Relaxed structures: BaNb7O9

In BaNb7O9, every Nb atom was replaced by Sb, Ta or W. Each began in the structure of BaNb7O9, and the atoms and the lattice relaxed within its symmetry.

BaNb7O9 (P4/mmm), relaxed in r2SCAN:
{"group": "P4/mmm", "cell": {"a": 4.201, "c": 12.444}, "sites": [["Ba", "1a", 0, 0, 0], ["Nb", "1d", 0.5, 0.5, 0.5], ["Nb", "2h", 0.5, 0.5, 0.1685], ["Nb", "4i", 0, 0.5, 0.3285], ["O", "1c", 0.5, 0.5, 0], ["O", "2e", 0, 0.5, 0.5], ["O", "2g", 0, 0, 0.3343], ["O", "4i", 0, 0.5, 0.1608]]}

BaNb7O9 (P4/mmm), relaxed in PBEsol:
{"group": "P4/mmm", "cell": {"a": 4.175, "c": 12.363}, "sites": [["Ba", "1a", 0, 0, 0], ["Nb", "1d", 0.5, 0.5, 0.5], ["Nb", "2h", 0.5, 0.5, 0.1674], ["Nb", "4i", 0, 0.5, 0.3287], ["O", "1c", 0.5, 0.5, 0], ["O", "2e", 0, 0.5, 0.5], ["O", "2g", 0, 0, 0.3343], ["O", "4i", 0, 0.5, 0.1603]]}

BaNb7O9 (P4/mmm), relaxed in HSE06:
{"group": "P4/mmm", "cell": {"a": 4.179, "c": 12.409}, "sites": [["Ba", "1a", 0, 0, 0], ["Nb", "1d", 0.5, 0.5, 0.5], ["Nb", "2h", 0.5, 0.5, 0.1693], ["Nb", "4i", 0, 0.5, 0.3287], ["O", "1c", 0.5, 0.5, 0], ["O", "2e", 0, 0.5, 0.5], ["O", "2g", 0, 0, 0.3345], ["O", "4i", 0, 0.5, 0.1615]]}

BaSb7O9 (P4/mmm), unstable to distortion according to a learned potential, relaxed in PBEsol:
{"group": "P4/mmm", "cell": {"a": 4.555, "c": 13.183}, "sites": [["Ba", "1a", 0, 0, 0], ["O", "1c", 0.5, 0.5, 0], ["O", "2e", 0, 0.5, 0.5], ["O", "2g", 0, 0, 0.3154], ["O", "4i", 0, 0.5, 0.1434], ["Sb", "1d", 0.5, 0.5, 0.5], ["Sb", "2h", 0.5, 0.5, 0.1494], ["Sb", "4i", 0, 0.5, 0.3214]]}

BaSb7O9 (P4/mmm), unstable to distortion according to a learned potential, relaxed in HSE06:
{"group": "P4/mmm", "cell": {"a": 4.55, "c": 13.186}, "sites": [["Ba", "1a", 0, 0, 0], ["O", "1c", 0.5, 0.5, 0], ["O", "2e", 0, 0.5, 0.5], ["O", "2g", 0, 0, 0.3154], ["O", "4i", 0, 0.5, 0.1434], ["Sb", "1d", 0.5, 0.5, 0.5], ["Sb", "2h", 0.5, 0.5, 0.1483], ["Sb", "4i", 0, 0.5, 0.3217]]}

BaTa7O9 (P4/mmm), relaxed in PBEsol:
{"group": "P4/mmm", "cell": {"a": 4.174, "c": 12.339}, "sites": [["Ba", "1a", 0, 0, 0], ["O", "1c", 0.5, 0.5, 0], ["O", "2e", 0, 0.5, 0.5], ["O", "2g", 0, 0, 0.3358], ["O", "4i", 0, 0.5, 0.1587], ["Ta", "1d", 0.5, 0.5, 0.5], ["Ta", "2h", 0.5, 0.5, 0.1685], ["Ta", "4i", 0, 0.5, 0.3284]]}

BaTa7O9 (P4/mmm), relaxed in HSE06:
{"group": "P4/mmm", "cell": {"a": 4.182, "c": 12.395}, "sites": [["Ba", "1a", 0, 0, 0], ["O", "1c", 0.5, 0.5, 0], ["O", "2e", 0, 0.5, 0.5], ["O", "2g", 0, 0, 0.3357], ["O", "4i", 0, 0.5, 0.1596], ["Ta", "1d", 0.5, 0.5, 0.5], ["Ta", "2h", 0.5, 0.5, 0.1698], ["Ta", "4i", 0, 0.5, 0.3286]]}

BaW7O9 (P4/mmm), relaxed in PBEsol:
{"group": "P4/mmm", "cell": {"a": 4.088, "c": 12.089}, "sites": [["Ba", "1a", 0, 0, 0], ["O", "1c", 0.5, 0.5, 0], ["O", "2e", 0, 0.5, 0.5], ["O", "2g", 0, 0, 0.3269], ["O", "4i", 0, 0.5, 0.1583], ["W", "1d", 0.5, 0.5, 0.5], ["W", "2h", 0.5, 0.5, 0.1715], ["W", "4i", 0, 0.5, 0.3282]]}

BaW7O9 (P4/mmm), relaxed in HSE06:
{"group": "P4/mmm", "cell": {"a": 4.098, "c": 12.059}, "sites": [["Ba", "1a", 0, 0, 0], ["O", "1c", 0.5, 0.5, 0], ["O", "2e", 0, 0.5, 0.5], ["O", "2g", 0, 0, 0.3273], ["O", "4i", 0, 0.5, 0.1591], ["W", "1d", 0.5, 0.5, 0.5], ["W", "2h", 0.5, 0.5, 0.1736], ["W", "4i", 0, 0.5, 0.3282]]}

BaW7O9 (P4/mmm), held on the lattice of BaNb7O9, relaxed in r2SCAN:
{"group": "P4/mmm", "cell": {"a": 4.201, "c": 12.444}, "sites": [["Ba", "1a", 0, 0, 0], ["O", "1c", 0.5, 0.5, 0], ["O", "2e", 0, 0.5, 0.5], ["O", "2g", 0, 0, 0.329], ["O", "4i", 0, 0.5, 0.1648], ["W", "1d", 0.5, 0.5, 0.5], ["W", "2h", 0.5, 0.5, 0.1767], ["W", "4i", 0, 0.5, 0.3299]]}

BaW7O9 (P4/mmm), held on the lattice of BaNb7O9, relaxed in PBEsol:
{"group": "P4/mmm", "cell": {"a": 4.175, "c": 12.363}, "sites": [["Ba", "1a", 0, 0, 0], ["O", "1c", 0.5, 0.5, 0], ["O", "2e", 0, 0.5, 0.5], ["O", "2g", 0, 0, 0.3284], ["O", "4i", 0, 0.5, 0.1636], ["W", "1d", 0.5, 0.5, 0.5], ["W", "2h", 0.5, 0.5, 0.1742], ["W", "4i", 0, 0.5, 0.3298]]}

BaW7O9 (P4/mmm), held on the lattice of BaNb7O9, relaxed in HSE06:
{"group": "P4/mmm", "cell": {"a": 4.179, "c": 12.408}, "sites": [["Ba", "1a", 0, 0, 0], ["O", "1c", 0.5, 0.5, 0], ["O", "2e", 0, 0.5, 0.5], ["O", "2g", 0, 0, 0.3287], ["O", "4i", 0, 0.5, 0.1658], ["W", "1d", 0.5, 0.5, 0.5], ["W", "2h", 0.5, 0.5, 0.1775], ["W", "4i", 0, 0.5, 0.3302]]}
